BaSrC4N4S4 (C2)

BaSrC4N4S4 was built from BaC2N2S2 (C2/c) by replacing 50% of the Ba by Sr in an ordered pattern.

Method
Structure relaxed by PBEsol in the program VASP. Also run on that structure: the hybrid PBE0 (VASP) and SCAN (VASP). Relaxed separately: the machine-learned potential PET-OMat-S.

Computing times, on virtual CPUs of a shared AMD EPYC server
Method | k-points | One run
PBEsol (VASP) | 5×5×3 | 4 min on 1 CPU
SCAN (VASP) | 5×5×3 | 9.6 min on 1 CPU
PBE0 (VASP) | 3×3×2 | 2.9 min on 8 CPUs
PET-OMat-S | n/a | under 1 s on 1 CPU
One run is the wall time to compute the 14-atom cell from scratch, at fixed geometry with those k-points, plus any analysis of its bands, orbitals and charges, which differs between methods.

The PBE0 k-mesh misses a band edge, which was reached by a step of 0.17 eV along the PBEsol bands. The formation energy's elemental references include diamond-cubic C and the S8 molecule.

Properties
Band gap (eV): PBEsol gives 3.69, PBE0 gives 5.65, SCAN gives 4.14
Formation energy (eV/atom): PBEsol gives −0.481, PET-OMat-S gives −0.552
Volume per atom (Å³): PBEsol gives 19.82, PET-OMat-S gives 21.54
Bulk modulus (GPa): PBEsol gives 22, PET-OMat-S gives 20
Harmonic-mean electron mass (m_e): PBEsol gives 1.854, SCAN gives 1.660
Harmonic-mean hole mass (m_e): PBEsol gives 1.92, SCAN gives 1.97

In PBEsol the gap is nearly direct; the valence edge is mainly S p and N p.

Stability
At 0 K, PBEsol finds a vibration that is very soft or unstable.

Structure
The crystal is monoclinic, C2 (No. 5), with a = 10.208 Å, b = 6.607 Å, c = 8.228 Å, β = 90.2°. Its sites are C 4c (0.1203, 0.363, 0.651), 4c (0.1228, 0.638, 0.141); N 4c (0.0612, 0.226, 0.710), 4c (0.0636, 0.783, 0.185); S 4c (0.2054, 0.444, 0.078), 4c (0.2986, 0.046, 0.432); Sr 2a (0, 0.095, 0); Ba 2b (0, 0.906, 1/2). Ba has 4 N at 2.79 to 2.80 Å; Sr has 4 N at 2.62 to 2.64 Å.